Relaxed structures: PdSe2

The crystal structure of PdSe2 was changed from Pbca to octahedral (1T), pyrite or trigonal prismatic (2H). The composition was held, and the atoms and the lattice relaxed within each structure's symmetry.

PdSe2 (Pa-3), started as Pbca, relaxed in vdW-DF-C09 (SIESTA):
{"group": "Pa-3", "cell": {"a": 6.224}, "sites": [["Pd", "4b", 0, 0, 0.5], ["Se", "8c", 0.1166, 0.1166, 0.1166]]}

PdSe2 (P-3m1), relaxed in rVV10 (our DFT code):
{"group": "P-3m1", "cell": {"a": 3.832, "c": 4.966}, "sites": [["Pd", "1a", 0, 0, 0], ["Se", "2d", "1/3", "2/3", 0.267]]}

PdSe2 (P63/mmc), unstable to distortion according to a learned potential, relaxed in rVV10 (our DFT code):
{"group": "P6_3/mmc", "cell": {"a": 3.686, "c": 11.158}, "sites": [["Pd", "2c", "1/3", "2/3", 0.25], ["Se", "4f", "1/3", "2/3", 0.6158]]}

PdSe2 (P63/mmc), unstable to distortion according to a learned potential, relaxed in LDA (VASP):
{"group": "P6_3/mmc", "cell": {"a": 3.53, "c": 10.749}, "sites": [["Pd", "2c", "1/3", "2/3", 0.25], ["Se", "4f", "1/3", "2/3", 0.6113]]}

PdSe2 (P63/mmc), unstable to distortion according to a learned potential, relaxed in vdW-DF-C09 (SIESTA):
{"group": "P6_3/mmc", "cell": {"a": 3.559, "c": 11.106}, "sites": [["Pd", "2c", "1/3", "2/3", 0.25], ["Se", "4f", "1/3", "2/3", 0.6098]]}
